Relaxed structures: TaWCrC

A uniaxial stress strained TaWCrC along [0001]. Positive strain is tensile. The atoms and the rest of the lattice relaxed, so that the only stress is the imposed one.

TaWCrC (P-3m1), relaxed in optB88-vdW (CP2K):
{"group": "P-3m1", "cell": {"a": 3.021, "c": 13.312}, "sites": [["C", "1a", 0, 0, 0], ["C", "1b", 0, 0, 0.5], ["Cr", "2d", "1/3", "2/3", 0.243], ["Ta", "2d", "1/3", "2/3", 0.599], ["W", "2d", "1/3", "2/3", 0.9051]]}

TaWCrC (P-3m1), -2.4% uniaxial strain along [0001], relaxed in LDA (Quantum ESPRESSO):
{"group": "P-3m1", "cell": {"a": 2.993, "c": 12.805}, "sites": [["C", "1a", 0, 0, 0], ["C", "1b", 0, 0, 0.5], ["Cr", "2d", "1/3", "2/3", 0.2437], ["Ta", "2d", "1/3", "2/3", 0.6005], ["W", "2d", "1/3", "2/3", 0.9042]]}

TaWCrC (P-3m1), -2.4% uniaxial strain along [0001], relaxed in optB88-vdW (CP2K):
{"group": "P-3m1", "cell": {"a": 3.04, "c": 12.993}, "sites": [["C", "1a", 0, 0, 0], ["C", "1b", 0, 0, 0.5], ["Cr", "2d", "1/3", "2/3", 0.2436], ["Ta", "2d", "1/3", "2/3", 0.6005], ["W", "2d", "1/3", "2/3", 0.9042]]}

TaWCrC (P-3m1), -1.2% uniaxial strain along [0001], relaxed in LDA (Quantum ESPRESSO):
{"group": "P-3m1", "cell": {"a": 2.983, "c": 12.962}, "sites": [["C", "1a", 0, 0, 0], ["C", "1b", 0, 0, 0.5], ["Cr", "2d", "1/3", "2/3", 0.2434], ["Ta", "2d", "1/3", "2/3", 0.5998], ["W", "2d", "1/3", "2/3", 0.9047]]}

TaWCrC (P-3m1), -1.2% uniaxial strain along [0001], relaxed in optB88-vdW (CP2K):
{"group": "P-3m1", "cell": {"a": 3.03, "c": 13.152}, "sites": [["C", "1a", 0, 0, 0], ["C", "1b", 0, 0, 0.5], ["Cr", "2d", "1/3", "2/3", 0.2432], ["Ta", "2d", "1/3", "2/3", 0.5997], ["W", "2d", "1/3", "2/3", 0.9046]]}

TaWCrC (P-3m1), +1.2% uniaxial strain along [0001], relaxed in LDA (Quantum ESPRESSO):
{"group": "P-3m1", "cell": {"a": 2.966, "c": 13.277}, "sites": [["C", "1a", 0, 0, 0], ["C", "1b", 0, 0, 0.5], ["Cr", "2d", "1/3", "2/3", 0.2428], ["Ta", "2d", "1/3", "2/3", 0.5984], ["W", "2d", "1/3", "2/3", 0.9058]]}

TaWCrC (P-3m1), +1.2% uniaxial strain along [0001], relaxed in optB88-vdW (CP2K):
{"group": "P-3m1", "cell": {"a": 3.012, "c": 13.472}, "sites": [["C", "1a", 0, 0, 0], ["C", "1b", 0, 0, 0.5], ["Cr", "2d", "1/3", "2/3", 0.2429], ["Ta", "2d", "1/3", "2/3", 0.5984], ["W", "2d", "1/3", "2/3", 0.9057]]}

TaWCrC (P-3m1), +2.4% uniaxial strain along [0001], relaxed in LDA (Quantum ESPRESSO):
{"group": "P-3m1", "cell": {"a": 2.958, "c": 13.435}, "sites": [["C", "1a", 0, 0, 0], ["C", "1b", 0, 0, 0.5], ["Cr", "2d", "1/3", "2/3", 0.2426], ["Ta", "2d", "1/3", "2/3", 0.5977], ["W", "2d", "1/3", "2/3", 0.9065]]}

TaWCrC (P-3m1), +2.4% uniaxial strain along [0001], relaxed in optB88-vdW (CP2K):
{"group": "P-3m1", "cell": {"a": 3.004, "c": 13.632}, "sites": [["C", "1a", 0, 0, 0], ["C", "1b", 0, 0, 0.5], ["Cr", "2d", "1/3", "2/3", 0.2427], ["Ta", "2d", "1/3", "2/3", 0.5977], ["W", "2d", "1/3", "2/3", 0.9063]]}

TaWCrC (P-3m1), +2.4% uniaxial strain along [0001], other dimensions held, relaxed in LDA (Quantum ESPRESSO):
{"group": "P-3m1", "cell": {"a": 2.974, "c": 13.435}, "sites": [["C", "1a", 0, 0, 0], ["C", "1b", 0, 0, 0.5], ["Cr", "2d", "1/3", "2/3", 0.2425], ["Ta", "2d", "1/3", "2/3", 0.5975], ["W", "2d", "1/3", "2/3", 0.9068]]}

TaWCrC (P-3m1), +2.4% uniaxial strain along [0001], other dimensions held, relaxed in optB88-vdW (CP2K):
{"group": "P-3m1", "cell": {"a": 3.021, "c": 13.632}, "sites": [["C", "1a", 0, 0, 0], ["C", "1b", 0, 0, 0.5], ["Cr", "2d", "1/3", "2/3", 0.2426], ["Ta", "2d", "1/3", "2/3", 0.5976], ["W", "2d", "1/3", "2/3", 0.9066]]}
